Relaxed structures: CaCdF4

One point defect at a time was put into CaCdF4: F vacancy (next to 3 Ca and 1 Cd); Cd-on-Ca antisite; Cd interstitial. The perfect cell has 24 atoms. Its lattice was held, and the atoms relaxed.

CaCdF4 (R-3m), relaxed in PBEsol (VASP):
{"group": "R-3m", "cell": {"a": 3.822, "c": 18.812}, "sites": [["Ca", "3b", 0, 0, 0.5], ["Cd", "3a", 0, 0, 0], ["F", "6c", 0, 0, 0.1247], ["F", "6c", 0, 0, 0.3749]]}

A neutral F vacancy (next to 3 Ca and 1 Cd) in CaCdF4 (R-3m), 24-atom cell, relaxed in PBEsol (VASP):
{"group": "R3m", "cell": {"a": 7.643, "c": 18.812}, "sites": [["Ca", "3a", 0, 0, 0.502], ["Ca", "9b", 0.1738, 0.3476, 0.8312], ["Cd", "3a", 0, 0, 0.0018], ["Cd", "9b", 0.1671, 0.3342, 0.3325], ["F", "3a", 0, 0, 0.1246], ["F", "3a", 0, 0, 0.3781], ["F", "3a", 0, 0, 0.6236], ["F", "9b", 0.0006, 0.5003, 0.8723], ["F", "9b", 0.0021, 0.501, 0.3755], ["F", "9b", 0.0193, 0.5096, 0.6184], ["F", "9b", 0.1801, 0.3601, 0.4684]]}

A neutral Cd-on-Ca antisite in CaCdF4 (R-3m), 24-atom cell, relaxed in PBEsol (VASP):
{"group": "R-3m", "cell": {"a": 7.643, "c": 18.812}, "sites": [["Ca", "9d", 0, 0.5, 0.5], ["Cd", "3a", 0, 0, 0], ["Cd", "3b", 0, 0, 0.5], ["Cd", "9e", 0, 0.5, 0], ["F", "6c", 0, 0, 0.125], ["F", "6c", 0, 0, 0.375], ["F", "18h", 0.0001, 0.5001, 0.375], ["F", "18h", 0.0002, 0.5001, 0.1247]]}

A neutral Cd interstitial in CaCdF4 (R-3m), 24-atom cell, relaxed in PBEsol (VASP):
25
Lattice="3.8217 6.6193 0 3.8217 -6.6193 0 3.8217 2.2064 -6.2707" pbc="T T T"
Cd 7.414 -3.689 -6.129
Cd 7.414 2.147 -5.869
F 7.414 -1.589 -5.504
F 4.982 2.043 -4.652
F 9.846 2.043 -4.652
Cd 7.414 6.886 -4.738
F 7.414 3.772 -4.5
F 7.414 0.791 -4.126
F 5.357 -0.883 -3.622
F 5.649 5.736 -3.622
Ca 7.414 -1.803 -3.293
Ca 5.736 1.243 -2.707
Ca 9.092 1.243 -2.707
Ca 3.592 -2.013 -2.504
F 3.592 0.591 -2.5
F 5.969 -3.235 -2.357
F 5.037 3.384 -2.357
F 7.414 -0.223 -1.78
F 7.414 2.448 -1.775
F 2.28 -1.394 -0.769
F 4.905 -1.394 -0.769
F 1.884 1.254 -0.488
F 5.3 1.254 -0.488
Cd 2.064 3.38 -0.101
Cd 5.121 3.38 -0.101
